Hg2Mg2Se3Te (P-4m2)

This crystal was modelled from Hg2Zn2Se3Te (P-4m2; itself made from ZnSe by substitution) by replacing Zn by Mg.

r2SCAN: meta-GGA DFT (our DFT code), gave the structure
HSE06: hybrid DFT (VASP), relaxed for itself
PBEsol: plane-wave DFT (our DFT code), relaxed for itself
PET-OMat-S: machine-learned potential, relaxed for itself

Computing times, on virtual CPUs of a shared AMD EPYC server
Method | k-points | One run
r2SCAN (our DFT code) | 6×6×2 | 55 s on 1 CPU
r2SCAN (GPAW) | 6×6×2 | not given
PBEsol (our DFT code) | 6×6×2 | 28 s on 1 CPU
TASK (GPAW) | 6×6×2 | not given
MS1 (VASP) | 6×6×2 | not given
B1WC (VASP) | 3×3×1 | not given
HSE06 (VASP) | 5×5×2 | not given
PET-OMat-S | n/a | under 1 s on 1 CPU
One run is the wall time to compute the 8-atom cell from scratch, at fixed geometry with those k-points, plus any analysis of its bands, orbitals and charges, which differs between methods. Semilocal runs correct the energies, forces and stresses of HSE06 (VASP) for a coarse k-mesh, and a single run's time leaves them out.

Spin-orbit coupling is left out of the properties listed below, though the crystal holds Hg and Te. The HSE06 k-mesh is coarse, which can put its gap about 0.1 eV off.

The crystal is tetragonal (P-4m2). Its primitive cell in fractional coordinates:
a, b, c = 4.39, 4.39, 12.138 Å; α, β, γ = 90°, 90°, 90°
Mg 0 0.5 0.1143
Mg 0.5 0 0.8857
Se 0.5 0.5 0.2272
Se 0.5 0.5 0.7728
Se 0 0 0
Te 0 0 0.5
Hg 0.5 0 0.3559
Hg 0 0.5 0.6441

Mg has 4 Se at 2.59 to 2.60 Å; Hg has 2 Se at 2.69 and 2 Te at 2.81 Å.

At 0 K, r2SCAN finds no imaginary vibration at the zone centre.

Band gap (eV): r2SCAN gives 0.60, HSE06 gives 1.00, PBEsol gives 0.20
Formation energy (eV/atom): r2SCAN gives −0.825, HSE06 gives −0.835, PBEsol gives −0.676, PET-OMat-S gives −0.694
Volume per atom (Å³): r2SCAN gives 29.24, HSE06 gives 29.21, PBEsol gives 28.76, PET-OMat-S gives 30.24
Bulk modulus (GPa): PBEsol gives 46, PET-OMat-S gives 41
Harmonic-mean electron mass (m_e): r2SCAN gives 0.089
Harmonic-mean hole mass (m_e): r2SCAN gives 0.24

In r2SCAN the gap is direct; the valence edge is mainly Te p and Se p. In GPAW, r2SCAN gives a band gap of 0.68 eV.